Relaxed structures: Zr2CoSi2

A uniaxial stress strained Zr2CoSi2 along [100]. Positive strain is tensile. The atoms and the rest of the lattice relaxed, so that the only stress is the imposed one.

Zr2CoSi2 (C2/m), relaxed in GAM (VASP):
{"group": "C2/m", "cell": {"a": 9.791, "b": 3.796, "c": 9.288, "beta": 118.18}, "sites": [["Co", "4i", 0.2223, 0.5, 0.8726], ["Si", "4i", 0.012, 0.5, 0.3785], ["Si", "4i", 0.1389, 0.5, 0.0669], ["Zr", "4i", 0.0035, 0, 0.1759], ["Zr", "4i", 0.1891, 0, 0.6039]]}

Zr2CoSi2 (C2/m), -1% uniaxial strain along [100], relaxed in r2SCAN (our DFT code):
{"group": "C2/m", "cell": {"a": 9.819, "b": 3.887, "c": 9.43, "beta": 118.46}, "sites": [["Co", "4i", 0.224, 0.5, 0.8761], ["Si", "4i", 0.0115, 0.5, 0.3759], ["Si", "4i", 0.1442, 0.5, 0.0702], ["Zr", "4i", 0.0015, 0, 0.175], ["Zr", "4i", 0.1874, 0, 0.6016]]}

Zr2CoSi2 (C2/m), -1% uniaxial strain along [100], relaxed in PBEsol (our DFT code):
{"group": "C2/m", "cell": {"a": 9.747, "b": 3.867, "c": 9.367, "beta": 118.32}, "sites": [["Co", "4i", 0.2228, 0.5, 0.873], ["Si", "4i", 0.0132, 0.5, 0.3763], ["Si", "4i", 0.1443, 0.5, 0.0699], ["Zr", "4i", 0.0021, 0, 0.175], ["Zr", "4i", 0.1869, 0, 0.6021]]}

Zr2CoSi2 (C2/m), -1% uniaxial strain along [100], relaxed in GAM (VASP):
{"group": "C2/m", "cell": {"a": 9.692, "b": 3.817, "c": 9.271, "beta": 117.94}, "sites": [["Co", "4i", 0.2225, 0.5, 0.8716], ["Si", "4i", 0.0125, 0.5, 0.3784], ["Si", "4i", 0.1396, 0.5, 0.0674], ["Zr", "4i", 0.0031, 0, 0.1759], ["Zr", "4i", 0.1885, 0, 0.6034]]}

Zr2CoSi2 (C2/m), -2% uniaxial strain along [100], relaxed in r2SCAN (our DFT code):
{"group": "C2/m", "cell": {"a": 9.72, "b": 3.905, "c": 9.42, "beta": 118.23}, "sites": [["Co", "4i", 0.2242, 0.5, 0.8747], ["Si", "4i", 0.0123, 0.5, 0.3759], ["Si", "4i", 0.1444, 0.5, 0.0701], ["Zr", "4i", 0.0013, 0, 0.1751], ["Zr", "4i", 0.1867, 0, 0.6013]]}

Zr2CoSi2 (C2/m), -2% uniaxial strain along [100], relaxed in PBEsol (our DFT code):
{"group": "C2/m", "cell": {"a": 9.649, "b": 3.886, "c": 9.358, "beta": 118.09}, "sites": [["Co", "4i", 0.223, 0.5, 0.8709], ["Si", "4i", 0.0141, 0.5, 0.3763], ["Si", "4i", 0.1447, 0.5, 0.0694], ["Zr", "4i", 0.002, 0, 0.1752], ["Zr", "4i", 0.1861, 0, 0.6019]]}

Zr2CoSi2 (C2/m), -2% uniaxial strain along [100], relaxed in GAM (VASP):
{"group": "C2/m", "cell": {"a": 9.594, "b": 3.837, "c": 9.253, "beta": 117.71}, "sites": [["Co", "4i", 0.2229, 0.5, 0.8708], ["Si", "4i", 0.0128, 0.5, 0.3783], ["Si", "4i", 0.1402, 0.5, 0.0677], ["Zr", "4i", 0.0027, 0, 0.176], ["Zr", "4i", 0.1879, 0, 0.6028]]}

Zr2CoSi2 (C2/m), -3% uniaxial strain along [100], relaxed in r2SCAN (our DFT code):
{"group": "C2/m", "cell": {"a": 9.621, "b": 3.923, "c": 9.413, "beta": 117.99}, "sites": [["Co", "4i", 0.2244, 0.5, 0.8725], ["Si", "4i", 0.0131, 0.5, 0.376], ["Si", "4i", 0.1448, 0.5, 0.0696], ["Zr", "4i", 0.0012, 0, 0.1752], ["Zr", "4i", 0.186, 0, 0.6011]]}

Zr2CoSi2 (C2/m), -3% uniaxial strain along [100], relaxed in PBEsol (our DFT code):
{"group": "C2/m", "cell": {"a": 9.55, "b": 3.904, "c": 9.353, "beta": 117.81}, "sites": [["Co", "4i", 0.223, 0.5, 0.8677], ["Si", "4i", 0.0151, 0.5, 0.3766], ["Si", "4i", 0.1454, 0.5, 0.0686], ["Zr", "4i", 0.0018, 0, 0.1753], ["Zr", "4i", 0.1855, 0, 0.6019]]}

Zr2CoSi2 (C2/m), -3% uniaxial strain along [100], relaxed in GAM (VASP):
{"group": "C2/m", "cell": {"a": 9.496, "b": 3.856, "c": 9.238, "beta": 117.47}, "sites": [["Co", "4i", 0.2231, 0.5, 0.8699], ["Si", "4i", 0.0132, 0.5, 0.3781], ["Si", "4i", 0.1409, 0.5, 0.0682], ["Zr", "4i", 0.0023, 0, 0.176], ["Zr", "4i", 0.1872, 0, 0.6022]]}

Zr2CoSi2 (C2/m), -3% uniaxial strain along [100], relaxed in HSE06 (our DFT code):
{"group": "C2/m", "cell": {"a": 9.594, "b": 3.906, "c": 9.375, "beta": 118.17}, "sites": [["Co", "4i", 0.2273, 0.5, 0.8804], ["Si", "4i", 0.0118, 0.5, 0.3746], ["Si", "4i", 0.1445, 0.5, 0.0717], ["Zr", "4i", 0.0014, 0, 0.176], ["Zr", "4i", 0.1858, 0, 0.6002]]}

Zr2CoSi2 (C2/m), -3% uniaxial strain along [100], other dimensions held, relaxed in r2SCAN (our DFT code):
{"group": "C2/m", "cell": {"a": 9.621, "b": 3.87, "c": 9.375, "beta": 117.93}, "sites": [["Co", "4i", 0.2236, 0.5, 0.8731], ["Si", "4i", 0.013, 0.5, 0.3765], ["Si", "4i", 0.1441, 0.5, 0.0699], ["Zr", "4i", 0.0014, 0, 0.1753], ["Zr", "4i", 0.187, 0, 0.6016]]}

Zr2CoSi2 (C2/m), -3% uniaxial strain along [100], other dimensions held, relaxed in PBEsol (our DFT code):
{"group": "C2/m", "cell": {"a": 9.55, "b": 3.849, "c": 9.312, "beta": 117.82}, "sites": [["Co", "4i", 0.2222, 0.5, 0.869], ["Si", "4i", 0.0149, 0.5, 0.3771], ["Si", "4i", 0.1445, 0.5, 0.069], ["Zr", "4i", 0.0022, 0, 0.1755], ["Zr", "4i", 0.1864, 0, 0.6023]]}

Zr2CoSi2 (C2/m), -3% uniaxial strain along [100], other dimensions held, relaxed in GAM (VASP):
{"group": "C2/m", "cell": {"a": 9.496, "b": 3.797, "c": 9.225, "beta": 117.43}, "sites": [["Co", "4i", 0.222, 0.5, 0.8698], ["Si", "4i", 0.0134, 0.5, 0.3789], ["Si", "4i", 0.1403, 0.5, 0.068], ["Zr", "4i", 0.0026, 0, 0.176], ["Zr", "4i", 0.1883, 0, 0.603]]}
